Relaxed structures: LuReNiAl

Films of LuReNiAl with (110) faces were cut to different thicknesses. Each has the bulk's composition, and bare surfaces. The in-plane lattice was held at the bulk's, and all atoms relaxed.

LuReNiAl (F-43m), relaxed in PBE (CP2K):
{"group": "F-43m", "cell": {"a": 6.344}, "sites": [["Al", "4d", 0.25, 0.25, 0.75], ["Lu", "4c", 0.25, 0.25, 0.25], ["Ni", "4a", 0, 0, 0], ["Re", "4b", 0, 0, 0.5]]}

The (110) surface of LuReNiAl (F-43m), 4.4 Å film, relaxed in PBE (CP2K):
8
Lattice="6.3436 0 0 0 4.4856 0 0 0 15.217" pbc="T T F"
Lu 1.455 0 5.912
Al 4.811 0 6.553
Ni 3.544 2.243 6.894
Re 6.049 2.243 6.979
Re 2.877 0 8.238
Ni 0.373 0 8.323
Al 1.639 2.243 8.664
Lu 4.626 2.243 9.305

The (110) surface of LuReNiAl (F-43m), 6.7 Å film, relaxed in PBE (CP2K):
12
Lattice="6.3436 0 0 0 4.4856 0 0 0 17.434" pbc="T T F"
Lu 1.654 0 6.072
Re 6.27 2.243 6.572
Al 4.811 0 6.699
Ni 3.216 2.243 6.705
Ni 0.237 0 8.717
Re 2.886 0 8.717
Al 1.476 2.243 8.717
Lu 4.732 2.243 8.717
Al 4.811 0 10.735
Ni 3.216 2.243 10.729
Re 6.27 2.243 10.862
Lu 1.654 0 11.362
